Relaxed structures: In2GaAlP4

Hydrostatic pressure was applied to In2GaAlP4. The atoms and the lattice relaxed at each pressure.

In2GaAlP4 (R3m), relaxed in r2SCAN (VASP):
{"group": "R3m", "cell": {"a": 4.017, "c": 39.473}, "sites": [["Al", "3a", 0, 0, 0.2524], ["Ga", "3a", 0, 0, 0.9977], ["In", "3a", 0, 0, 0.5028], ["In", "3a", 0, 0, 0.7477], ["P", "3a", 0, 0, 0.0573], ["P", "3a", 0, 0, 0.3124], ["P", "3a", 0, 0, 0.5677], ["P", "3a", 0, 0, 0.8121]]}

In2GaAlP4 (R3m), relaxed in r2SCAN+D3(BJ) (VASP):
{"group": "R3m", "cell": {"a": 3.998, "c": 39.295}, "sites": [["Al", "3a", 0, 0, 0.7476], ["Ga", "3a", 0, 0, 0.0024], ["In", "3a", 0, 0, 0.2523], ["In", "3a", 0, 0, 0.4972], ["P", "3a", 0, 0, 0.1879], ["P", "3a", 0, 0, 0.4323], ["P", "3a", 0, 0, 0.6876], ["P", "3a", 0, 0, 0.9428]]}

In2GaAlP4 (R3m), relaxed in LDA (CP2K):
{"group": "R3m", "cell": {"a": 3.979, "c": 39.075}, "sites": [["Al", "3a", 0, 0, 0.2523], ["Ga", "3a", 0, 0, 0.9976], ["In", "3a", 0, 0, 0.5028], ["In", "3a", 0, 0, 0.7478], ["P", "3a", 0, 0, 0.0573], ["P", "3a", 0, 0, 0.3124], ["P", "3a", 0, 0, 0.5677], ["P", "3a", 0, 0, 0.8121]]}

In2GaAlP4 (R3m), at 1 GPa, relaxed in r2SCAN (VASP):
{"group": "R3m", "cell": {"a": 3.999, "c": 39.315}, "sites": [["Al", "3a", 0, 0, 0.7476], ["Ga", "3a", 0, 0, 0.0024], ["In", "3a", 0, 0, 0.2523], ["In", "3a", 0, 0, 0.4972], ["P", "3a", 0, 0, 0.1879], ["P", "3a", 0, 0, 0.4323], ["P", "3a", 0, 0, 0.6876], ["P", "3a", 0, 0, 0.9428]]}

In2GaAlP4 (R3m), at 1 GPa, relaxed in PBEsol (VASP):
{"group": "R3m", "cell": {"a": 3.988, "c": 39.169}, "sites": [["Al", "3a", 0, 0, 0.7477], ["Ga", "3a", 0, 0, 0.0024], ["In", "3a", 0, 0, 0.2522], ["In", "3a", 0, 0, 0.4972], ["P", "3a", 0, 0, 0.1879], ["P", "3a", 0, 0, 0.4324], ["P", "3a", 0, 0, 0.6875], ["P", "3a", 0, 0, 0.9427]]}

In2GaAlP4 (R3m), at 1 GPa, relaxed in r2SCAN+D3(BJ) (VASP):
{"group": "R3m", "cell": {"a": 3.982, "c": 39.146}, "sites": [["Al", "3a", 0, 0, 0.2524], ["Ga", "3a", 0, 0, 0.9976], ["In", "3a", 0, 0, 0.5029], ["In", "3a", 0, 0, 0.7478], ["P", "3a", 0, 0, 0.0572], ["P", "3a", 0, 0, 0.3124], ["P", "3a", 0, 0, 0.5677], ["P", "3a", 0, 0, 0.812]]}

In2GaAlP4 (R3m), at 1 GPa, relaxed in LDA (CP2K):
{"group": "R3m", "cell": {"a": 3.962, "c": 38.922}, "sites": [["Al", "3a", 0, 0, 0.2523], ["Ga", "3a", 0, 0, 0.9975], ["In", "3a", 0, 0, 0.5029], ["In", "3a", 0, 0, 0.7478], ["P", "3a", 0, 0, 0.0572], ["P", "3a", 0, 0, 0.3124], ["P", "3a", 0, 0, 0.5677], ["P", "3a", 0, 0, 0.8121]]}

In2GaAlP4 (R3m), at 2 GPa, relaxed in r2SCAN (VASP):
{"group": "R3m", "cell": {"a": 3.983, "c": 39.164}, "sites": [["Al", "3a", 0, 0, 0.7476], ["Ga", "3a", 0, 0, 0.0024], ["In", "3a", 0, 0, 0.2522], ["In", "3a", 0, 0, 0.4971], ["P", "3a", 0, 0, 0.1879], ["P", "3a", 0, 0, 0.4323], ["P", "3a", 0, 0, 0.6876], ["P", "3a", 0, 0, 0.9428]]}

In2GaAlP4 (R3m), at 2 GPa, relaxed in PBEsol (VASP):
{"group": "R3m", "cell": {"a": 3.971, "c": 39.016}, "sites": [["Al", "3a", 0, 0, 0.7477], ["Ga", "3a", 0, 0, 0.0025], ["In", "3a", 0, 0, 0.2522], ["In", "3a", 0, 0, 0.4971], ["P", "3a", 0, 0, 0.188], ["P", "3a", 0, 0, 0.4324], ["P", "3a", 0, 0, 0.6874], ["P", "3a", 0, 0, 0.9428]]}

In2GaAlP4 (R3m), at 2 GPa, relaxed in r2SCAN+D3(BJ) (VASP):
{"group": "R3m", "cell": {"a": 3.966, "c": 39.004}, "sites": [["Al", "3a", 0, 0, 0.7476], ["Ga", "3a", 0, 0, 0.0025], ["In", "3a", 0, 0, 0.2522], ["In", "3a", 0, 0, 0.497], ["P", "3a", 0, 0, 0.188], ["P", "3a", 0, 0, 0.4322], ["P", "3a", 0, 0, 0.6876], ["P", "3a", 0, 0, 0.9429]]}

In2GaAlP4 (R3m), at 2 GPa, relaxed in LDA (CP2K):
{"group": "R3m", "cell": {"a": 3.946, "c": 38.777}, "sites": [["Al", "3a", 0, 0, 0.7477], ["Ga", "3a", 0, 0, 0.0025], ["In", "3a", 0, 0, 0.2522], ["In", "3a", 0, 0, 0.497], ["P", "3a", 0, 0, 0.1879], ["P", "3a", 0, 0, 0.4322], ["P", "3a", 0, 0, 0.6876], ["P", "3a", 0, 0, 0.9428]]}

In2GaAlP4 (R3m), at 3 GPa, relaxed in r2SCAN (VASP):
{"group": "R3m", "cell": {"a": 3.968, "c": 39.022}, "sites": [["Al", "3a", 0, 0, 0.7476], ["Ga", "3a", 0, 0, 0.0025], ["In", "3a", 0, 0, 0.2522], ["In", "3a", 0, 0, 0.497], ["P", "3a", 0, 0, 0.1879], ["P", "3a", 0, 0, 0.4322], ["P", "3a", 0, 0, 0.6876], ["P", "3a", 0, 0, 0.9429]]}

In2GaAlP4 (R3m), at 3 GPa, relaxed in PBEsol (VASP):
{"group": "R3m", "cell": {"a": 3.955, "c": 38.871}, "sites": [["Al", "3a", 0, 0, 0.2523], ["Ga", "3a", 0, 0, 0.9975], ["In", "3a", 0, 0, 0.503], ["In", "3a", 0, 0, 0.7478], ["P", "3a", 0, 0, 0.0572], ["P", "3a", 0, 0, 0.3126], ["P", "3a", 0, 0, 0.5677], ["P", "3a", 0, 0, 0.812]]}

In2GaAlP4 (R3m), at 3 GPa, relaxed in r2SCAN+D3(BJ) (VASP):
{"group": "R3m", "cell": {"a": 3.951, "c": 38.871}, "sites": [["Al", "3a", 0, 0, 0.7476], ["Ga", "3a", 0, 0, 0.0025], ["In", "3a", 0, 0, 0.2522], ["In", "3a", 0, 0, 0.497], ["P", "3a", 0, 0, 0.188], ["P", "3a", 0, 0, 0.4322], ["P", "3a", 0, 0, 0.6876], ["P", "3a", 0, 0, 0.9429]]}

In2GaAlP4 (R3m), at 3 GPa, relaxed in LDA (CP2K):
{"group": "R3m", "cell": {"a": 3.931, "c": 38.639}, "sites": [["Al", "3a", 0, 0, 0.7477], ["Ga", "3a", 0, 0, 0.0026], ["In", "3a", 0, 0, 0.2521], ["In", "3a", 0, 0, 0.497], ["P", "3a", 0, 0, 0.1879], ["P", "3a", 0, 0, 0.4322], ["P", "3a", 0, 0, 0.6876], ["P", "3a", 0, 0, 0.9429]]}
